Relaxed structures from a DFT study of interstitial Mo in As2Se3 (P21/c)

They can include metastable forms and reference structures, such as a clean host or a free molecule. Learned potentials proposed many of the starting structures, and made any amorphous part.

A periodic cell (As48MoSe72, charge -2, net moment 2 μB), relaxed in r2SCAN+rVV10:
121
Lattice="0.1042 9.9959 12.0943 -0.1042 9.9959 -12.0943 -12.9675 9.9959 -0.0064" pbc="T T T"
Se -2.507 12.013 -10.645
Se -6.352 15.907 -10.262
As -11.305 18.029 -9.302
As -3.885 13.053 -8.922
Se -4.482 10.94 -7.913
Se -0.176 10.873 -7.871
Se -12.697 16.982 -7.59
Se -8.415 17.008 -7.533
Se -2.29 13.833 -7.274
Se -6.622 13.846 -7.213
As -5.996 11.775 -6.192
As -1.687 11.789 -6.186
As -10.339 21.722 -6.136
As -2.667 8.235 -5.965
As -11.368 18.269 -5.975
As -7.049 18.224 -5.88
Se -2.013 6.21 -4.889
Se -2.03 16.186 -4.893
Se -6.519 16.185 -4.773
Se -10.684 16.307 -4.8
Se -8.938 12.937 -4.581
Se -4.617 12.998 -4.572
Se -0.289 13.034 -4.592
Se -8.971 22.989 -4.541
Se -0.054 9.196 -4.41
Se -4.174 9.107 -4.237
Se -4.229 19.043 -4.219
Se -8.553 19.234 -4.237
As -4.726 6.987 -3.242
As -0.425 7.117 -3.24
As -4.816 16.93 -3.217
As -0.47 16.962 -3.222
As -9.377 17.322 -2.972
As -10.335 11.864 -2.888
As -6.001 11.938 -2.859
As -1.7 12.036 -2.863
As -10.386 21.977 -2.802
As -6.076 21.959 -2.848
Se -2.327 4.001 -1.887
Se -10.888 13.971 -1.853
Se -2.347 14.14 -1.863
Se -10.951 24.135 -1.86
Se -6.662 14.018 -1.83
Se -10.961 18.605 -1.701
Se -6.129 7.97 -1.492
Se -6.184 17.899 -1.457
Se -1.899 17.949 -1.496
Se -1.791 7.942 -1.437
Se -8.744 11.02 -1.261
Se -4.42 11.182 -1.183
Se -0.177 11.273 -1.155
Se -4.519 21.156 -1.177
Se -8.839 21.228 -1.092
As -3.823 3.224 -0.155
As -0.408 6.31 -0.119
As -12.4 13.147 -0.13
As -8.159 13.064 -0.145
As -3.832 13.253 -0.135
As -12.471 23.344 -0.125
As -8.114 23.303 -0.125
As -4.703 6.767 0.119
As -9.099 16.173 0.079
As -4.735 16.729 0.143
As -0.493 16.736 0.103
As -9.076 26.741 0.094
Mo -11.292 17.489 0.612
Se -8.543 18.407 0.931
Se -4.092 18.811 1.138
Se -12.774 28.789 1.118
Se -8.419 8.795 1.162
Se -4.062 8.815 1.167
Se -0.009 9.291 1.331
Se -11.044 11.816 1.458
Se -6.717 11.914 1.486
Se -2.415 12.08 1.492
Se -6.739 22.038 1.465
Se -11.033 22.241 1.505
Se -1.875 5.912 1.792
Se -10.609 25.909 1.803
Se -10.47 15.467 1.868
Se -6.124 15.879 1.94
Se -1.974 15.909 1.85
As -6.971 17.991 2.743
As -2.392 8.06 2.773
As -2.564 18.034 2.84
As -6.861 8.01 2.853
As -11.392 18.575 2.904
As -12.392 12.947 3.151
As -8.167 12.935 3.179
As -3.876 13.052 3.203
As -8.095 23.09 3.205
As -12.467 23.171 3.249
Se -8.703 20.962 4.148
Se -4.404 10.918 4.203
Se -8.721 10.842 4.251
Se -0.139 11.061 4.255
Se -3.93 7.035 4.53
Se -8.34 17.027 4.512
Se -4.016 17.04 4.522
Se -12.612 17.108 4.493
Se -10.844 13.755 4.834
Se -6.628 13.779 4.855
Se -2.374 13.911 4.894
Se -10.862 23.86 4.927
As -5.936 11.74 5.915
As -1.647 11.87 5.943
As -10.231 21.753 5.877
As -2.579 8.235 6.144
As -6.897 18.227 6.102
As -11.263 18.258 6.132
Se -10.592 16.191 7.158
Se -6.209 16.194 7.174
Se -4.559 12.973 7.528
Se -0.218 13 7.564
Se -8.389 19.058 7.848
Se -12.744 19.089 7.904
As -9.004 16.94 8.825
As -1.618 11.884 9.227
Se -6.503 14.1 10.226
Se -10.389 17.935 10.577
Se -0.052 11.106 10.88

A periodic cell (As48MoSe72, charge -3, net moment 1 μB), relaxed in r2SCAN+rVV10:
121
Lattice="0.1042 9.9959 12.0943 -0.1042 9.9959 -12.0943 -12.9675 9.9959 -0.0064" pbc="T T T"
Se -2.509 12.019 -10.676
Se -6.324 15.901 -10.406
As -11.3 18.003 -9.316
As -3.862 13.066 -8.943
Se -0.157 10.878 -7.877
Se -4.451 10.954 -7.925
Se -8.235 16.933 -7.662
Se -12.639 16.965 -7.574
Se -2.232 13.847 -7.332
Se -4.609 17.09 -7.29
Se -6.613 13.859 -7.182
As -5.964 11.772 -6.2
As -1.658 11.818 -6.19
As -10.287 21.697 -6.164
As -6.648 17.948 -6.09
As -2.622 8.211 -5.995
As -11.297 18.303 -5.968
Se -1.953 6.205 -4.903
Se -2.216 16.2 -4.91
Se -10.634 16.387 -4.733
Se -8.924 12.915 -4.601
Se -4.572 12.989 -4.594
Se -0.255 13.057 -4.6
Se -8.923 22.984 -4.584
Se -0.04 9.238 -4.459
Se -6.887 16.202 -4.492
Se -4.157 9.096 -4.301
Se -8.808 19.552 -4.156
Se -4.39 19.028 -4.098
As -4.708 6.981 -3.303
As -0.603 16.939 -3.278
As -0.375 7.169 -3.244
As -4.973 16.878 -3.137
As -10.319 11.842 -2.913
As -5.95 11.924 -2.888
As -1.663 12.041 -2.872
As -9.423 17.63 -2.924
As -10.193 21.738 -2.879
As -6.11 21.974 -2.858
Se -2.355 3.992 -1.924
Se -10.867 13.953 -1.889
Se -2.342 14.141 -1.875
Se -10.805 24.041 -1.867
Se -6.622 13.995 -1.84
Se -11.174 18.668 -1.606
Se -1.828 7.904 -1.473
Se -6.077 7.968 -1.544
Se -1.951 17.931 -1.488
Se -8.715 11.01 -1.299
Se -6.233 17.881 -1.337
Se -4.385 11.16 -1.205
Se -0.153 11.317 -1.158
Se -4.548 21.155 -1.181
Se -8.646 21.198 -1.101
As -3.841 3.226 -0.18
As -0.388 6.232 -0.194
As -8.139 13.044 -0.168
As -12.351 23.38 -0.169
As -12.356 13.147 -0.139
As -3.813 13.234 -0.148
As -8.121 23.318 -0.13
As -4.613 6.774 0.038
As -9.164 16.204 0.007
As -9.136 26.721 0.024
As -0.503 16.721 0.078
As -4.748 16.705 0.198
Mo -11.403 17.45 0.589
Se -8.615 18.396 0.956
Se -8.472 8.773 1.076
Se -3.988 8.806 1.127
Se -12.784 28.77 1.114
Se -4.093 18.79 1.176
Se -0.123 9.192 1.369
Se -11.015 11.773 1.431
Se -6.699 11.879 1.448
Se -2.389 12.078 1.479
Se -11.019 22.148 1.495
Se -6.707 22.077 1.484
Se -1.924 5.858 1.814
Se -10.504 15.418 1.794
Se -1.965 15.881 1.84
Se -10.619 25.885 1.774
Se -6.17 15.848 1.963
As -2.238 8.005 2.644
As -6.81 8.013 2.667
As -7.023 17.959 2.742
As -2.538 18.001 2.847
As -11.433 18.462 2.883
As -12.344 12.935 3.126
As -8.163 12.895 3.144
As -3.856 13.046 3.189
As -12.443 23.126 3.225
As -8.07 23.12 3.213
Se -8.682 20.978 4.134
Se -8.672 10.799 4.222
Se -4.406 10.915 4.18
Se -0.127 11.033 4.257
Se -8.398 17.013 4.513
Se -3.996 17.017 4.52
Se -12.702 17.065 4.511
Se -10.787 13.745 4.794
Se -6.623 13.763 4.812
Se -2.349 13.9 4.88
Se -10.872 23.851 4.93
As -5.952 11.73 5.898
As -1.646 11.855 5.931
As -10.22 21.739 5.861
As -11.352 18.237 6.119
As -6.944 18.212 6.085
As -2.859 8.256 6.155
Se -10.665 16.177 7.148
Se -6.231 16.188 7.147
Se -4.566 12.967 7.506
Se -0.217 12.978 7.556
Se -8.439 19.039 7.824
Se -12.86 19.07 7.868
As -9.076 16.925 8.805
As -1.62 11.87 9.221
Se -6.49 14.129 10.224
Se -10.463 17.937 10.537
Se -0.051 11.109 10.876

A periodic cell (As48MoSe72, charge -1, net moment 1 μB), relaxed in r2SCAN+rVV10:
121
Lattice="0.1042 9.9959 12.0943 -0.1042 9.9959 -12.0943 -12.9675 9.9959 -0.0064" pbc="T T T"
Se -2.524 11.999 -10.643
Se -6.396 15.897 -10.236
As -11.314 18.033 -9.285
As -3.907 13.033 -8.92
Se -4.5 10.922 -7.908
Se -0.204 10.859 -7.864
Se -12.706 16.987 -7.569
Se -8.448 17.005 -7.507
Se -2.317 13.816 -7.266
Se -6.623 13.836 -7.208
As -6.007 11.766 -6.182
As -1.717 11.773 -6.176
As -10.359 21.725 -6.137
As -2.688 8.236 -5.954
As -11.374 18.267 -5.957
As -7.088 18.228 -5.857
Se -2.033 6.209 -4.881
Se -1.989 16.175 -4.907
Se -6.485 16.184 -4.799
Se -10.719 16.287 -4.785
Se -8.94 12.946 -4.572
Se -4.622 12.988 -4.563
Se -0.316 13.014 -4.581
Se -8.976 22.98 -4.547
Se -0.051 9.198 -4.385
Se -4.195 9.096 -4.22
Se -4.201 19.039 -4.228
Se -8.579 19.197 -4.176
As -4.739 6.974 -3.216
As -0.465 7.121 -3.233
As -4.8 16.925 -3.223
As -0.442 16.949 -3.216
As -9.388 17.253 -2.967
As -10.342 11.875 -2.885
As -6.013 11.935 -2.85
As -1.721 12.014 -2.849
As -6.082 21.944 -2.848
As -10.39 21.979 -2.807
Se -2.355 3.987 -1.9
Se -2.353 14.124 -1.859
Se -10.954 24.134 -1.866
Se -10.906 13.976 -1.847
Se -6.656 14.022 -1.828
Se -10.989 18.523 -1.661
Se -6.165 7.962 -1.483
Se -6.169 17.89 -1.461
Se -1.879 17.939 -1.499
Se -1.852 7.997 -1.448
Se -8.764 11.045 -1.239
Se -4.437 11.176 -1.171
Se -0.166 11.272 -1.154
Se -4.532 21.135 -1.175
Se -8.844 21.223 -1.099
As -3.841 3.204 -0.157
As -0.528 6.337 -0.152
As -12.426 13.135 -0.136
As -8.163 13.092 -0.144
As -3.834 13.243 -0.125
As -8.122 23.293 -0.124
As -12.478 23.35 -0.131
As -4.767 6.743 0.129
As -4.709 16.723 0.138
As -0.48 16.731 0.114
As -9.091 26.736 0.112
As -9.035 16.273 0.171
Mo -11.361 17.409 0.593
Se -8.482 18.481 1.027
Se -4.075 18.806 1.138
Se -12.782 28.788 1.133
Se -8.437 8.795 1.175
Se -4.114 8.79 1.178
Se -12.804 19.282 1.309
Se -11.072 11.833 1.466
Se -6.734 11.928 1.487
Se -2.416 12.062 1.495
Se -6.746 22.032 1.469
Se -11.036 22.253 1.501
Se -1.91 5.883 1.792
Se -10.517 15.445 1.82
Se -10.617 25.909 1.827
Se -6.09 15.876 1.946
Se -1.969 15.901 1.855
As -2.464 8.029 2.781
As -6.87 18 2.786
As -2.554 18.025 2.848
As -6.898 8.007 2.875
As -11.232 18.556 2.899
As -12.437 12.934 3.17
As -8.168 12.943 3.19
As -3.873 13.036 3.207
As -8.1 23.088 3.209
As -12.475 23.169 3.253
Se -8.745 10.85 4.243
Se -4.412 10.903 4.201
Se -0.124 11.044 4.239
Se -8.699 20.963 4.163
Se -3.88 7.037 4.519
Se -8.286 17.032 4.525
Se -4.011 17.025 4.529
Se -12.551 17.166 4.481
Se -10.889 13.755 4.848
Se -6.623 13.772 4.865
Se -2.362 13.883 4.896
Se -10.87 23.859 4.931
As -5.938 11.728 5.916
As -1.643 11.838 5.933
As -10.229 21.758 5.889
As -6.872 18.225 6.139
As -2.521 8.245 6.169
As -11.213 18.278 6.16
Se -10.571 16.196 7.163
Se -6.205 16.178 7.193
Se -4.557 12.953 7.529
Se -0.228 12.982 7.559
Se -12.731 19.082 7.909
Se -8.372 19.053 7.876
As -8.991 16.933 8.847
As -1.63 11.872 9.223
Se -6.513 14.086 10.224
Se -10.388 17.937 10.587
Se -0.058 11.103 10.885

A periodic cell (As48MoSe72, charge +1, net moment 1 μB), relaxed in r2SCAN+rVV10:
121
Lattice="0.1042 9.9959 12.0943 -0.1042 9.9959 -12.0943 -12.9675 9.9959 -0.0064" pbc="T T T"
Se -2.493 11.973 -10.633
Se -6.498 15.898 -10.229
As -11.415 18.026 -9.221
As -3.898 12.989 -8.908
Se -0.205 10.833 -7.86
Se -4.49 10.889 -7.881
Se -12.813 16.994 -7.49
Se -8.479 17.002 -7.502
Se -6.575 13.842 -7.217
Se -2.328 13.776 -7.235
As -1.698 11.738 -6.152
As -5.986 11.777 -6.162
As -10.321 21.699 -6.174
As -2.734 8.239 -5.866
As -11.415 18.219 -5.89
As -7.074 18.246 -5.916
Se -10.764 16.158 -4.859
Se -2.097 6.198 -4.782
Se -2.295 16.14 -4.766
Se -6.429 16.196 -4.84
Se -8.942 12.951 -4.582
Se -4.584 12.997 -4.556
Se -0.29 12.983 -4.58
Se -8.931 22.944 -4.585
Se -4.256 9.096 -4.156
Se -8.597 19.075 -4.199
Se -4.303 19.11 -4.162
Se -12.89 19.082 -4.128
As -4.825 6.976 -3.159
As -9.151 16.934 -3.242
As -0.603 16.899 -3.197
As -4.88 16.991 -3.157
As -0.49 6.97 -3.128
As -10.334 11.904 -2.87
As -5.992 11.961 -2.851
As -6.025 21.953 -2.856
As -1.699 11.996 -2.845
As -10.338 21.956 -2.842
Se -2.267 3.966 -1.907
Se -10.942 14.001 -1.85
Se -2.314 14.111 -1.853
Se -10.905 24.106 -1.904
Se -6.624 14.062 -1.844
Se -6.278 7.956 -1.451
Se -10.541 17.917 -1.462
Se -1.94 17.957 -1.453
Se -6.299 18.017 -1.414
Se -1.771 7.993 -1.286
Se -8.75 11.129 -1.208
Se -4.428 11.192 -1.168
Se -0.126 11.264 -1.161
Se -8.769 21.199 -1.154
Se -4.472 21.151 -1.178
As -3.774 3.203 -0.155
As -12.453 13.086 -0.155
As -12.447 23.349 -0.173
As -8.132 13.175 -0.139
As -3.806 13.249 -0.119
As -8.1 23.264 -0.138
As -9.048 16.758 0.036
As -0.69 6.281 0.073
As -4.9 6.723 0.136
As -9.233 26.715 0.128
As -0.556 16.73 0.159
As -4.879 16.772 0.152
Se -8.579 8.78 1.171
Se -4.219 8.779 1.178
Se -4.234 18.806 1.228
Se -12.385 19.052 1.152
Se -12.88 28.783 1.194
Se -8.732 18.754 1.348
Se -11.004 22.232 1.443
Se -11.065 11.851 1.458
Se -6.713 11.973 1.463
Se -2.389 12.042 1.478
Se -6.698 22.037 1.458
Se -10.558 15.491 1.602
Se -6.418 15.903 1.866
Se -2.087 15.894 1.873
Se -10.729 25.902 1.877
Se -1.985 5.888 2.047
Mo -12.373 16.857 2.227
As -7.008 8.026 2.846
As -2.73 8.117 2.922
As -2.638 18.015 2.88
As -10.834 18.79 2.862
As -6.938 17.975 2.951
As -12.443 12.908 3.177
As -8.134 12.958 3.19
As -3.811 13.043 3.202
As -12.463 23.078 3.203
As -8.052 23.08 3.207
Se -8.696 10.846 4.207
Se -4.401 10.915 4.176
Se -0.101 10.931 4.158
Se -8.574 20.96 4.221
Se 0.032 6.815 4.643
Se -4.108 7.059 4.603
Se -8.343 16.993 4.644
Se -4.038 17.012 4.623
Se -10.873 13.729 4.828
Se -6.582 13.78 4.864
Se -2.261 13.818 4.894
Se -10.865 23.783 4.878
As -5.908 11.739 5.917
As -1.6 11.745 5.893
As -10.204 21.722 5.889
As -11.383 18.136 6.069
As -2.678 8.218 6.244
As -6.947 18.24 6.246
Se -10.669 16.127 7.164
Se -6.279 16.176 7.26
Se -0.182 12.903 7.512
Se -4.506 12.961 7.515
Se -12.858 18.988 7.825
Se -8.527 19.054 7.901
As -9.131 16.928 8.865
As -1.593 11.838 9.199
Se -6.482 14.084 10.224
Se -10.528 17.931 10.603
Se -0.022 11.052 10.861

A periodic cell (As48MoSe72, charge +3, net moment 3 μB), relaxed in r2SCAN+rVV10:
121
Lattice="0.1042 9.9959 12.0943 -0.1042 9.9959 -12.0943 -12.9675 9.9959 -0.0064" pbc="T T T"
Se -2.504 12.023 -10.619
Se -6.499 15.905 -10.221
As -11.425 18.008 -9.239
As -3.906 13.022 -8.894
Se -4.501 10.911 -7.877
Se -0.174 10.884 -7.921
Se -12.801 17.001 -7.492
Se -8.504 17.033 -7.53
Se -6.647 13.817 -7.221
Se -2.334 13.793 -7.22
As -1.693 11.716 -6.215
As -6 11.778 -6.151
As -10.344 21.737 -6.245
As -7.097 18.281 -5.97
As -2.87 8.3 -5.896
As -11.383 18.242 -5.935
Se -2.216 6.217 -4.893
Se -10.668 16.201 -4.873
Se -6.59 16.231 -4.81
Se -2.147 16.158 -4.842
Se -8.96 12.996 -4.584
Se -4.574 12.996 -4.566
Se -0.294 12.973 -4.602
Se -8.964 23.015 -4.643
Se -12.949 19.076 -4.251
Se -4.308 19.078 -4.21
Se -8.608 19.184 -4.249
Se -4.273 9.111 -4.113
As -9.036 17.019 -3.303
As -0.592 6.97 -3.247
As -0.561 16.933 -3.184
As -4.918 16.986 -3.19
As -4.83 6.976 -3.097
As -10.445 22.068 -3
As -1.638 11.931 -2.895
As -5.959 21.942 -2.859
As -10.346 11.996 -2.834
As -6.018 12.013 -2.849
Se -10.972 24.14 -1.886
Se -2.278 4.113 -1.825
Se -2.145 14.004 -1.816
Se -10.938 14.108 -1.837
Se -6.583 14.127 -1.833
Se -10.73 17.845 -1.493
Se -1.961 17.942 -1.457
Se -6.269 18.044 -1.45
Se -6.272 7.98 -1.413
Se -1.877 8.023 -1.44
Se -8.848 21.158 -1.343
Se -0.132 1.196 -1.154
Se -8.75 11.218 -1.182
Se -4.45 11.184 -1.193
Se -4.42 21.204 -1.163
Se -0.075 11.178 -1.022
As -3.793 3.271 -0.11
As -12.439 13.242 -0.12
As -3.772 13.211 -0.139
As -8.118 13.261 -0.127
As -8.155 23.2 -0.103
As -12.426 23.331 -0.125
Mo -10.764 19.973 -0.03
As -0.478 6.778 0.131
As -0.563 16.732 0.149
As -4.854 16.805 0.109
As -9.214 26.735 0.146
As -4.875 6.745 0.169
As -9.192 16.769 0.185
Se -8.567 8.804 1.17
Se -4.224 8.809 1.193
Se -4.179 18.834 1.192
Se 0.008 18.779 1.234
Se -8.762 18.897 1.179
Se -12.713 18.817 1.337
Se -11.039 12 1.462
Se -6.701 12.043 1.467
Se -2.413 11.97 1.473
Se -6.766 21.99 1.474
Se -10.921 22.104 1.457
Se -2.119 15.852 1.847
Se -6.434 15.971 1.831
Se -1.952 5.986 1.868
Se -10.653 15.816 1.886
Se -10.726 25.888 1.866
As -6.99 8.042 2.833
As -2.627 17.984 2.837
As -2.683 8.068 2.883
As -11.152 17.873 3.023
As -12.467 13.007 3.165
As -8.115 13.036 3.193
As -3.775 13.006 3.201
As -6.477 17.891 3.215
As -8.133 23.022 3.236
As -12.618 22.947 3.31
Se -8.695 10.909 4.167
Se -4.357 10.913 4.226
Se -8.737 20.911 4.238
Se -0.086 10.795 4.273
Se -4.206 16.971 4.532
Se -4.053 7 4.581
Se -12.69 16.946 4.641
Se -8.155 17.003 4.673
Se -10.915 13.798 4.847
Se -2.064 13.764 4.794
Se -6.556 13.809 4.885
Se -10.995 23.78 4.874
As -5.895 11.761 5.921
As -10.265 21.745 5.945
As -1.583 11.726 5.993
As -2.658 8.214 6.198
As -11.316 18.238 6.229
As -6.931 18.328 6.371
Se -10.607 16.19 7.231
Se -6.285 16.22 7.307
Se -4.499 13.006 7.521
Se -0.19 12.989 7.549
Se -12.838 19.062 7.933
Se -8.529 19.109 7.992
As -9.095 16.967 8.952
As -1.597 11.98 9.284
Se -6.593 14.025 10.246
Se -10.529 17.962 10.657

A periodic cell (As24MoSe36), relaxed in r2SCAN+rVV10 with forces of up to 0.23 eV/Å left:
61
Lattice="0 9.9959 0 0.1042 0 12.0943 12.9675 0 0.0064" pbc="T T T"
As 8.256 6.708 0.181
As 3.869 6.407 0.294
Mo 1.438 7.491 0.416
Se 4.486 8.55 1.193
Se 8.876 8.802 1.172
Se 0.064 9.262 1.342
Se 6.229 1.974 1.495
Se 10.56 2.035 1.48
Se 1.944 2.07 1.5
Se 2.182 5.518 1.694
Se 10.965 5.89 1.861
Se 6.846 5.868 1.978
As 1.748 8.511 2.809
As 6.143 7.991 2.885
As 10.425 8.043 2.856
As 9.124 3.032 3.186
As 0.509 3.054 3.233
As 4.861 3.055 3.21
Se 4.257 0.949 4.21
Se 8.57 0.91 4.202
Se 12.86 0.972 4.302
Se 0.466 7.111 4.426
Se 4.683 7.019 4.574
Se 8.965 7.047 4.551
Se 2.081 3.842 4.901
Se 6.422 3.817 4.898
Se 10.666 3.871 4.85
As 7.053 1.744 5.918
As 2.747 1.787 5.935
As 11.305 1.834 5.938
As 1.741 8.281 6.121
As 6.049 8.194 6.235
As 10.352 8.232 6.204
Se 11.053 6.169 7.181
Se 2.385 6.258 7.245
Se 6.52 6.152 7.379
Se 8.446 2.939 7.546
Se 4.144 2.987 7.554
Se 12.726 2.993 7.555
Se 0.11 9.144 7.75
Se 8.807 9.016 7.924
Se 4.519 9.179 7.87
As 12.581 7.036 8.832
As 8.235 6.889 8.936
As 3.789 7.17 8.997
As 2.732 1.924 9.248
As 7.03 1.907 9.246
As 11.336 1.876 9.217
Se 2.149 4.049 10.227
Se 10.665 3.976 10.173
Se 6.468 4.025 10.25
Se 2.231 8.496 10.408
Se 11.175 7.969 10.597
Se 6.876 7.872 10.693
Se 8.565 1.105 10.939
Se 12.92 1.173 10.895
Se 4.269 1.136 10.958
As 9.215 3.179 11.947
As 12.37 6.286 11.948
As 0.635 3.227 11.95
As 4.947 3.196 11.971

A periodic cell (As24MoSe36, charge -3, net moment 1 μB), relaxed in r2SCAN+rVV10 with forces of up to 0.22 eV/Å left:
61
Lattice="0 9.9959 0 0.1042 0 12.0943 12.9675 0 0.0064" pbc="T T T"
As 0.902 3.678 0.122
As 8.046 6.682 0.063
As 12.306 6.671 0.073
As 4.427 3.211 0.152
Se 4.545 8.668 1.077
Se 8.64 8.78 1.109
Se 12.958 8.776 1.064
Se 6.269 1.909 1.334
Se 10.604 2.076 1.528
Se 2.203 0.915 1.692
Se 2.306 5.789 1.674
Se 6.585 5.771 1.798
Se 10.812 5.889 1.846
Mo 2.57 3.211 2.096
As 1.639 8.395 2.75
As 6.004 7.894 2.805
As 10.239 8.045 2.777
As 4.824 2.568 3.072
As 9.053 2.967 3.2
As 0.326 3.392 3.425
Se 8.503 0.852 4.222
Se 12.832 1.148 4.333
Se 4.51 6.94 4.485
Se 8.869 7.042 4.534
Se 0.214 7.409 4.492
Se 4.354 0.571 4.586
Se 2.396 3.833 4.571
Se 6.209 3.714 4.71
Se 10.425 3.863 4.962
As 6.995 1.763 5.946
As 2.829 1.697 5.994
As 11.318 1.879 6.054
As 5.936 8.182 6.103
As 10.182 8.349 6.174
As 1.678 8.387 6.192
Se 6.49 6.081 7.121
Se 2.167 6.227 7.138
Se 10.98 6.287 7.163
Se 8.45 3.053 7.412
Se 4.21 3.028 7.494
Se 12.793 3.146 7.566
Se 4.433 9.009 7.848
Se 8.592 9.015 7.813
Se 0.145 9.198 7.924
As 8.062 6.678 8.85
As 3.82 6.851 8.811
As 12.482 7.062 8.88
As 2.751 2.085 9.259
As 7.046 2.31 9.283
As 11.645 2.118 9.495
Se 2.366 4.278 10.2
Se 6.767 4.471 10.187
Se 10.814 4.219 10.326
Se 6.752 7.881 10.534
Se 2.513 7.88 10.586
Se 11.031 8.022 10.586
Se 8.691 1.285 10.815
Se 4.293 1.229 10.857
Se 0.303 1.523 11.162
As 9.275 3.276 11.971
As 3.971 6.601 12.093

A periodic cell (As24MoSe36, charge -1, net moment 1 μB), relaxed in r2SCAN+rVV10 with forces of up to 0.13 eV/Å left:
61
Lattice="0 9.9959 0 0.1042 0 12.0943 12.9675 0 0.0064" pbc="T T T"
As 3.764 6.787 0.012
As 12.279 6.225 0.124
As 8.041 6.819 0.112
Se 8.705 8.842 1.22
Se 0.544 9.054 1.232
Se 6.276 2.081 1.437
Se 2.17 5.492 1.428
Se 4.062 8.74 1.36
Se 10.63 2.04 1.464
Se 2.006 2.062 1.451
Se 6.503 5.941 1.807
Se 10.831 5.867 2.019
Mo 0.408 6.853 2.342
As 5.925 8.017 2.859
As 10.242 8.124 2.91
As 2.026 8.649 3.007
As 0.553 3.015 3.155
As 4.906 3.113 3.179
As 9.207 3.052 3.181
Se 8.575 0.942 4.179
Se 12.869 0.882 4.221
Se 4.393 0.98 4.163
Se 4.632 7.009 4.623
Se 8.851 7.108 4.628
Se 2.116 3.782 4.823
Se 12.881 6.735 4.8
Se 10.731 3.824 4.888
Se 6.481 3.885 4.859
As 2.78 1.717 5.848
As 11.397 1.748 5.905
As 7.075 1.813 5.903
As 1.47 8.08 6.088
As 6.032 8.271 6.202
As 10.341 8.202 6.27
Se 2.306 6.117 7.198
Se 6.708 6.242 7.285
Se 4.157 2.919 7.48
Se 12.836 2.906 7.506
Se 8.499 2.991 7.525
Se 10.715 6.157 7.454
Se 4.419 9.108 7.807
Se 13.024 9.002 7.926
Se 8.796 9.171 7.926
As 3.834 6.994 8.834
As 12.451 6.932 9.015
As 8.243 7.076 8.975
As 11.481 1.798 9.215
As 2.758 1.855 9.195
As 7.093 1.971 9.235
Se 2.229 4.006 10.156
Se 10.894 3.962 10.167
Se 6.466 4.086 10.205
Se 2.415 7.964 10.564
Se 6.752 8.077 10.665
Se 11.244 7.967 10.843
Se 13.051 1.113 10.875
Se 4.338 1.151 10.905
Se 8.646 1.21 10.928
As 0.721 3.247 11.909
As 4.933 3.243 11.914
As 9.374 3.264 11.911

A periodic cell (As24MoSe36, charge -1, net moment 1 μB), relaxed in r2SCAN+rVV10 with forces of up to 0.10 eV/Å left:
61
Lattice="0 9.9959 0 0.1042 0 12.0943 12.9675 0 0.0064" pbc="T T T"
As 8.079 6.723 0.162
As 3.812 6.772 0.181
As 12.528 6.827 0.177
Se 8.766 8.794 1.174
Se 0.169 8.905 1.195
Se 4.391 8.861 1.181
Se 6.245 2.073 1.26
Se 10.613 2.098 1.502
Se 1.905 2.246 1.537
Se 6.534 5.936 1.831
Se 2.266 5.971 1.913
Se 10.986 5.956 1.872
As 10.351 8.062 2.846
As 1.723 8.113 2.905
As 5.974 8.153 2.863
As 4.9 2.717 3.186
As 9.07 3.025 3.17
As 0.526 3.259 3.297
Se 4.709 0.562 4.107
Se 8.711 0.878 4.205
Se 12.92 1.107 4.277
Se 4.62 7.01 4.561
Se 0.311 7.135 4.623
Se 8.953 7.06 4.572
Se 6.476 3.71 4.812
Se 10.57 3.893 4.869
Se 2.286 3.796 5.01
As 7.032 1.635 5.854
As 11.23 1.815 5.859
As 2.49 1.562 6.038
As 6.045 8.131 6.196
As 10.343 8.308 6.19
As 1.664 8.418 6.232
Se 2.597 5.963 7.239
Se 6.774 6.085 7.213
Se 10.974 6.251 7.232
Se 4.281 2.485 7.48
Se 8.444 2.9 7.53
Se 12.41 3.3 7.57
Mo 1.913 3.554 7.728
Se 0.086 9.144 7.85
Se 4.544 8.883 7.927
Se 8.803 9.084 7.924
As 2.629 1.373 8.931
As 8.262 6.948 8.923
As 12.571 6.989 8.908
As 3.995 6.786 9.015
As 7.081 1.88 9.267
As 11.252 1.973 9.371
Se 1.938 4.419 10.149
Se 6.491 4.046 10.154
Se 10.733 4.118 10.313
Se 2.566 7.976 10.608
Se 6.824 7.968 10.62
Se 11.173 7.954 10.647
Se 13.041 1.267 10.837
Se 8.706 1.18 10.939
Se 3.999 1.329 10.959
As 0.6 3.357 11.889
As 4.898 3.371 11.865
As 9.229 3.258 12.027
